Cubic Sc2FeSe4 from first principles

This crystal was derived from Sc2MnSe4 (Fd-3m) by replacing Mn by Fe.

Structure relaxed by PBE in the program Quantum ESPRESSO. Relaxed separately: the machine-learned potential PET-OMat-S.

Computing times, on virtual CPUs of a shared server
Method | k-points | One run
PBE (Quantum ESPRESSO) | 6×6×6 | 6.2 min on 8 CPUs
PET-OMat-S | n/a | under 1 s on 1 CPU
One run is the wall time to compute the 14-atom cell from scratch, at fixed geometry with those k-points, plus any analysis of its bands, orbitals and charges, which differs between methods.

Bulk Sc2FeSe4 was computed with parallel spins. At its relaxed geometry under PBE, one antiparallel start ends within 15 meV per magnetic atom, so the true order is left open.

Formation energy (eV/atom): PBE gives −1.203, PET-OMat-S gives −1.193
Spin moment per atom (μB): PBE gives 0.57
Volume per atom (Å³): PBE gives 23.90, PET-OMat-S gives 23.97
Bulk modulus (GPa): PET-OMat-S gives 61

It has no band gap in PBE.

At 0 K, PET-OMat-S finds no imaginary vibration at the zone centre.

The crystal is cubic (Fd-3m). Its primitive cell in POSCAR format:
Sc2FeSe4
1.0
0 5.5105 5.5105
5.5105 0 5.5105
5.5105 5.5105 0
Sc Fe Se
4 2 8
Direct
0.625 0.625 0.625
0.125 0.625 0.625
0.625 0.125 0.625
0.625 0.625 0.125
0 0 0
0.25 0.25 0.25
0.8714 0.3857 0.8714
0.3786 0.3786 0.8643
0.8643 0.3786 0.3786
0.3786 0.3786 0.3786
0.3857 0.8714 0.8714
0.8714 0.8714 0.8714
0.8714 0.8714 0.3857
0.3786 0.8643 0.3786

Sc has 6 Se at 2.72 Å; Fe has 4 Se at 2.45 Å.